Relaxed structures: Sn3Si7

In Sn3Si7, every Sn atom was replaced by C or Ge. Each began in the structure of Sn3Si7, and the atoms and the lattice relaxed within its symmetry.

Sn3Si7 (Cm), relaxed in PBEsol (GPAW):
{"group": "Cm", "cell": {"a": 13.509, "b": 4.071, "c": 9.972, "beta": 119.4}, "sites": [["Si", "2a", 0.0881, 0.5, 0.8929], ["Si", "2a", 0.1885, 0, 0.3009], ["Si", "2a", 0.315, 0.5, 0.7272], ["Si", "2a", 0.4037, 0, 0.861], ["Si", "2a", 0.4093, 0, 0.1022], ["Si", "2a", 0.4968, 0.5, 0.2394], ["Si", "2a", 0.4976, 0.5, 0.4757], ["Sn", "2a", 0.1005, 0.5, 0.6426], ["Sn", "2a", 0.2002, 0, 0.0502], ["Sn", "2a", 0.3002, 0.5, 0.4579]]}

C3Si7 (Cm), relaxed in PBEsol (GPAW):
{"group": "Cm", "cell": {"a": 11.474, "b": 3.263, "c": 8.346, "beta": 120.13}, "sites": [["C", "2a", 0.0967, 0.5, 0.6664], ["C", "2a", 0.2024, 0, 0.0521], ["C", "2a", 0.3043, 0.5, 0.4381], ["Si", "2a", 0.0159, 0, 0.2783], ["Si", "2a", 0.1215, 0.5, 0.9121], ["Si", "2a", 0.2244, 0, 0.2964], ["Si", "2a", 0.2601, 0.5, 0.6394], ["Si", "2a", 0.3788, 0, 0.0912], ["Si", "2a", 0.3971, 0, 0.8339], ["Si", "2a", 0.4988, 0.5, 0.542]]}

Ge3Si7 (Cm), relaxed in r2SCAN (VASP):
{"group": "Cm", "cell": {"a": 12.899, "b": 3.892, "c": 9.527, "beta": 119.51}, "sites": [["Ge", "2a", 0.1, 0.5, 0.6486], ["Ge", "2a", 0.1999, 0, 0.0499], ["Ge", "2a", 0.3, 0.5, 0.4512], ["Si", "2a", 0.0975, 0.5, 0.8987], ["Si", "2a", 0.1976, 0, 0.3002], ["Si", "2a", 0.3032, 0.5, 0.7054], ["Si", "2a", 0.4006, 0, 0.852], ["Si", "2a", 0.4021, 0, 0.1006], ["Si", "2a", 0.4994, 0.5, 0.248], ["Si", "2a", 0.4998, 0.5, 0.4953]]}

Ge3Si7 (Cm), relaxed in PBEsol (GPAW):
{"group": "Cm", "cell": {"a": 12.916, "b": 3.898, "c": 9.539, "beta": 119.51}, "sites": [["Ge", "2a", 0.1001, 0.5, 0.6484], ["Ge", "2a", 0.1999, 0, 0.0499], ["Ge", "2a", 0.3, 0.5, 0.4515], ["Si", "2a", 0.0972, 0.5, 0.8985], ["Si", "2a", 0.1973, 0, 0.3003], ["Si", "2a", 0.3036, 0.5, 0.7062], ["Si", "2a", 0.4007, 0, 0.8523], ["Si", "2a", 0.4022, 0, 0.1006], ["Si", "2a", 0.4992, 0.5, 0.2476], ["Si", "2a", 0.4998, 0.5, 0.4947]]}

Ge3Si7 (Cm), held on the lattice of Sn3Si7, relaxed in r2SCAN (VASP):
{"group": "Cm", "cell": {"a": 13.545, "b": 4.078, "c": 9.997, "beta": 119.39}, "sites": [["Ge", "2a", 0.1001, 0.5, 0.6485], ["Ge", "2a", 0.1995, 0, 0.0498], ["Ge", "2a", 0.2998, 0.5, 0.451], ["Si", "2a", 0.0971, 0.5, 0.8987], ["Si", "2a", 0.1972, 0, 0.3001], ["Si", "2a", 0.3035, 0.5, 0.7058], ["Si", "2a", 0.401, 0, 0.8524], ["Si", "2a", 0.4023, 0, 0.1006], ["Si", "2a", 0.4996, 0.5, 0.2483], ["Si", "2a", 0.4998, 0.5, 0.4949]]}

Ge3Si7 (Cm), held on the lattice of Sn3Si7, relaxed in PBEsol (GPAW):
{"group": "Cm", "cell": {"a": 13.509, "b": 4.071, "c": 9.972, "beta": 119.4}, "sites": [["Ge", "2a", 0.1, 0.5, 0.6483], ["Ge", "2a", 0.1996, 0, 0.0497], ["Ge", "2a", 0.2999, 0.5, 0.4511], ["Si", "2a", 0.097, 0.5, 0.8986], ["Si", "2a", 0.1971, 0, 0.3002], ["Si", "2a", 0.3037, 0.5, 0.7063], ["Si", "2a", 0.401, 0, 0.8526], ["Si", "2a", 0.4024, 0, 0.1006], ["Si", "2a", 0.4995, 0.5, 0.248], ["Si", "2a", 0.4998, 0.5, 0.4946]]}
